Orthorhombic Y5AsSe4 from first principles

Y5AsSe4 was built from Sc5AsSe4 (Immm) by replacing Sc by Y.

Method
The geometry is from r2SCAN (our DFT code, 500 eV cutoff) under symmetry constraints. Values from PBEsol (our DFT code) and the machine-learned potential MACE-MPA-0 follow a separate relaxation.

Computing times, on virtual CPUs of a shared AMD EPYC server
Method | k-points | One run
r2SCAN (our DFT code) | 8×8×8 | 66 s on 2 CPUs
r2SCAN (VASP) | 8×8×8 | not given
PBEsol (our DFT code) | 8×8×8 | 76 s on 1 CPU
r2SCAN (our DFT code, second run) | 8×8×8 | 70 s on 1 CPU
HSE03 (our DFT code) | 8×8×8 | 47 s on 16 CPUs
HSE06 (our DFT code) | 8×8×8 | 71 s on 16 CPUs
MACE-MPA-0 | n/a | under 1 s on 1 CPU
One run is the wall time to compute the 10-atom cell from scratch, at fixed geometry with those k-points, plus any analysis of its bands, orbitals and charges, which differs between methods.

The density of states is a broadened average over interpolated bands, and can be 20% or more from the value at the Fermi level itself.

Properties
Property | r2SCAN | PBEsol | MACE-MPA-0
Formation energy (eV/atom) | −2.021 | −1.834 | −1.762
Volume per atom (Å³) | 24.05 | 23.18 | 24.23
Bulk modulus (GPa) | n/a | n/a | 76
Density of states at E_F (states/eV per atom) | 0.44 | 0.43 | n/a

It has no band gap in r2SCAN, and the states at the Fermi level are mainly Y d. It has none in HSE03 or HSE06 either.

Stability
At 0 K, MACE-MPA-0 finds no imaginary vibration in a supercell of 80 atoms.

Structure
The crystal is orthorhombic (Immm). Its primitive cell in extended XYZ format, in Å:
10
Lattice="-4.0884 0 0 0 5.7616 0 2.0442 -2.8808 -10.2097" pbc="T T T"
Y 0 0 0
Y -2.044 2.881 -6.108
Y 0 0 -4.102
Y -2.044 2.881 -1.973
Y 0 0 -8.236
As 0 2.881 0
Se 0 2.881 -8.149
Se -2.044 0 -2.061
Se 0 2.881 -4.07
Se -2.044 0 -6.14